Relaxed structures: Ga4BN4As

In Ga4BN4As at 1 GPa, every Ga atom was replaced by Al or In. Each began in the structure of Ga4BN4As, and the atoms and the lattice relaxed at 1 GPa within its symmetry.

Ga4BN4As (R3m), at 1 GPa, relaxed in r2SCAN (VASP):
{"group": "R3m", "cell": {"a": 3.012, "c": 47.84}, "sites": [["As", "3a", 0, 0, 0.5752], ["B", "3a", 0, 0, 0.0072], ["Ga", "3a", 0, 0, 0.1704], ["Ga", "3a", 0, 0, 0.3918], ["Ga", "3a", 0, 0, 0.6265], ["Ga", "3a", 0, 0, 0.7809], ["N", "3a", 0, 0, 0.1298], ["N", "3a", 0, 0, 0.3513], ["N", "3a", 0, 0, 0.7409], ["N", "3a", 0, 0, 0.9759]]}

Ga4BN4As (R3m), at 1 GPa, relaxed in PBEsol (VASP):
{"group": "R3m", "cell": {"a": 2.999, "c": 47.052}, "sites": [["As", "3a", 0, 0, 0.5728], ["B", "3a", 0, 0, 0.0069], ["Ga", "3a", 0, 0, 0.1725], ["Ga", "3a", 0, 0, 0.3921], ["Ga", "3a", 0, 0, 0.6252], ["Ga", "3a", 0, 0, 0.782], ["N", "3a", 0, 0, 0.1312], ["N", "3a", 0, 0, 0.3509], ["N", "3a", 0, 0, 0.7414], ["N", "3a", 0, 0, 0.975]]}

Al4BN4As (R3m), at 1 GPa, relaxed in r2SCAN (VASP):
{"group": "R3m", "cell": {"a": 2.95, "c": 46.333}, "sites": [["Al", "3a", 0, 0, 0.2185], ["Al", "3a", 0, 0, 0.3733], ["Al", "3a", 0, 0, 0.607], ["Al", "3a", 0, 0, 0.8299], ["As", "3a", 0, 0, 0.4269], ["B", "3a", 0, 0, 0.9923], ["N", "3a", 0, 0, 0.0252], ["N", "3a", 0, 0, 0.2588], ["N", "3a", 0, 0, 0.6476], ["N", "3a", 0, 0, 0.8705]]}

Al4BN4As (R3m), at 1 GPa, relaxed in PBEsol (VASP):
{"group": "R3m", "cell": {"a": 2.948, "c": 45.323}, "sites": [["Al", "3a", 0, 0, 0.1735], ["Al", "3a", 0, 0, 0.3934], ["Al", "3a", 0, 0, 0.6246], ["Al", "3a", 0, 0, 0.7834], ["As", "3a", 0, 0, 0.5693], ["B", "3a", 0, 0, 0.007], ["N", "3a", 0, 0, 0.1318], ["N", "3a", 0, 0, 0.3517], ["N", "3a", 0, 0, 0.742], ["N", "3a", 0, 0, 0.9734]]}

In4BN4As (R3m), at 1 GPa, relaxed in r2SCAN (VASP):
{"group": "R3m", "cell": {"a": 3.273, "c": 51.082}, "sites": [["As", "3a", 0, 0, 0.5733], ["B", "3a", 0, 0, 0.0044], ["In", "3a", 0, 0, 0.1759], ["In", "3a", 0, 0, 0.3897], ["In", "3a", 0, 0, 0.6245], ["In", "3a", 0, 0, 0.7827], ["N", "3a", 0, 0, 0.134], ["N", "3a", 0, 0, 0.348], ["N", "3a", 0, 0, 0.7415], ["N", "3a", 0, 0, 0.9761]]}

In4BN4As (R3m), at 1 GPa, relaxed in PBEsol (VASP):
{"group": "R3m", "cell": {"a": 3.25, "c": 49.833}, "sites": [["As", "3a", 0, 0, 0.4305], ["B", "3a", 0, 0, 0.9963], ["In", "3a", 0, 0, 0.2155], ["In", "3a", 0, 0, 0.3778], ["In", "3a", 0, 0, 0.61], ["In", "3a", 0, 0, 0.8206], ["N", "3a", 0, 0, 0.0254], ["N", "3a", 0, 0, 0.2576], ["N", "3a", 0, 0, 0.6527], ["N", "3a", 0, 0, 0.8636]]}
